Relaxed structures: CuSi2

In CuSi2, every Cu atom was replaced by Li, Mn, Ni or Ag. Each began in the structure of CuSi2, and the atoms and the lattice relaxed within its symmetry.

LiSi2 (I4/mcm), unstable to distortion according to a learned potential, relaxed in PBEsol:
{"group": "I4/mcm", "cell": {"a": 5.982, "c": 4.577}, "sites": [["Li", "4a", 0, 0, 0.25], ["Si", "8h", 0.1493, 0.3507, 0]]}

MnSi2 (I4/mcm), relaxed in PBEsol:
{"group": "I4/mcm", "cell": {"a": 5.637, "c": 4.61}, "sites": [["Mn", "4a", 0, 0, 0.25], ["Si", "8h", 0.1536, 0.3464, 0.5]]}

NiSi2 (I4/mcm), relaxed in PBEsol:
{"group": "I4/mcm", "cell": {"a": 5.498, "c": 4.834}, "sites": [["Ni", "4a", 0, 0, 0.25], ["Si", "8h", 0.1555, 0.3445, 0.5]]}

AgSi2 (I4/mcm), unstable to distortion according to a learned potential, relaxed in PBEsol:
{"group": "I4/mcm", "cell": {"a": 6.002, "c": 5.512}, "sites": [["Ag", "4a", 0, 0, 0.25], ["Si", "8h", 0.1418, 0.3582, 0.5]]}

AgSi2 (I4/mcm), held on the lattice of CuSi2, relaxed in PBEsol:
{"group": "I4/mcm", "cell": {"a": 5.765, "c": 4.884}, "sites": [["Ag", "4a", 0, 0, 0.25], ["Si", "8h", 0.1393, 0.3607, 0.5]]}
